Computed properties of MgZnSiAl2 (I4mm)

This crystal was built from MgZnGaAl2 (I4mm) by replacing Ga by Si.

The geometry is from r2SCAN (our DFT code, 500 eV cutoff) under symmetry constraints. Single-point runs followed with RPA@r2SCAN (VASP). Values from PBEsol (our DFT code) and the machine-learned potential PET-OMAD-S follow a separate relaxation.

Computing times, on virtual CPUs of a shared AMD EPYC server
Method | k-points | One run
r2SCAN (our DFT code) | 10×10×10 | 52 s on 1 CPU
r2SCAN (VASP) | 10×10×10 | not given
PBEsol (our DFT code) | 10×10×10 | 33 s on 1 CPU
rMS-RPBEl (VASP) | 10×10×10 | not given
r2SCAN+SOC (our DFT code) | 10×10×10 | 1.9 min on 1 CPU
HSE06 (our DFT code) | 8×8×8 | 54 s on 4 CPUs
HSEsol (our DFT code) | 8×8×8 | 69 s on 4 CPUs
RPA@r2SCAN (VASP) | n/a | not given
PET-OMAD-S | n/a | under 1 s on 1 CPU
One run is the wall time to compute the 5-atom cell from scratch, at fixed geometry with those k-points, plus any analysis of its bands, orbitals and charges, which differs between methods. The RPA's time for a cell covers about twenty starts of its program, on the primitive cell and several k-meshes, which count as one run.

The RPA's numerical error is about 5 meV per atom in a crystal with a clear gap and 15 in one without, or at times three times that, so it doesn't resolve smaller differences. The density of states is a broadened average over interpolated bands, and can be 20% or more from the value at the Fermi level itself.

{"space_group": "I4mm (No. 107)", "abc_angstrom": [4.034, 4.034, 10.827], "angles": [90, 90, 90], "sites": [["Mg", "2a", 0, 0, 0.0038], ["Al", "4b", 0, 0.5, 0.2387], ["Zn", "2a", 0, 0, 0.5975], ["Si", "2a", 0, 0, 0.3828]]}

Property | Method and value
Formation energy (eV/atom) | r2SCAN gives 0.013, PBEsol gives −0.006, RPA@r2SCAN gives 0.030, PET-OMAD-S gives −0.007
Volume per atom (Å³) | r2SCAN gives 17.62, PBEsol gives 17.58, PET-OMAD-S gives 17.63
Bulk modulus (GPa) | PET-OMAD-S gives 68
Density of states at E_F (states/eV per atom) | r2SCAN gives 0.29, PBEsol gives 0.32
Highest phonon at Γ (cm⁻¹) | PBEsol gives 397, PET-OMAD-S gives 388

It has no band gap in r2SCAN. It has none in HSE06 or HSEsol either.

At 0 K, PBEsol finds no imaginary vibration at the zone centre.